ZnCdIn4Se8 (C2)

ZnCdIn4Se8 was derived from CdIn2Se4 (I-4) by rearranging the Cd and In atoms into a pattern of space group Aem2, then replacing 50% of the Cd by Zn in an ordered pattern.

Method
The geometry is from PBEsol (VASP, 450 eV cutoff) under symmetry constraints. Single-point runs followed with the hybrid HSE06@PBE (GPAW). Values from the machine-learned potential PET-MAD-S 1.6+D3(BJ) follow a separate relaxation.

Computing times, on virtual CPUs of a shared server
Method | k-points | One run
PBEsol (VASP) | 4×4×3 | not given
HSE06@PBE (GPAW) | 2×2×2 | 2.6 min on 4 CPUs
PET-MAD-S 1.6+D3(BJ) | n/a | under 1 s on 1 CPU
One run is the wall time to compute the 14-atom cell from scratch, at fixed geometry with those k-points, plus any analysis of its bands, orbitals and charges, which differs between methods.

Structure
data_ZnCdIn4Se8
_symmetry_space_group_name_H-M 'C2'
_symmetry_Int_Tables_number 5
_cell_length_a 8.163
_cell_length_b 11.519
_cell_length_c 8.146
_cell_angle_alpha 90
_cell_angle_beta 90.27
_cell_angle_gamma 90
loop_
_atom_site_label
_atom_site_fract_x
_atom_site_fract_y
_atom_site_fract_z
Se1 0.2479 0.3579 0.4754
Se2 0.2628 0.3641 0.0281
Se3 0.4671 0.1379 0.2509
Se4 0.0201 0.1273 0.238
Zn1 0 0.991 0
In1 0 0.5018 0.5
Cd1 0 0.4927 0
In2 0 0.9992 0.5
In3 0.2467 0.7463 0.239

Properties
Property | PBEsol | HSE06@PBE | PET-MAD-S 1.6+D3(BJ)
Band gap (eV) | 0.76 | 1.63 | n/a
Formation energy (eV/atom) | −0.535 | n/a | −0.727
Volume per atom (Å³) | 27.36 | n/a | 27.65
Bulk modulus (GPa) | n/a | n/a | 34

In PBEsol the gap is direct in this ordered cell; the valence edge is mainly Se p; the conduction edge is mainly Se p, Se s and In s.

Stability
At 0 K, PET-MAD-S 1.6+D3(BJ) finds no imaginary vibration at the zone centre.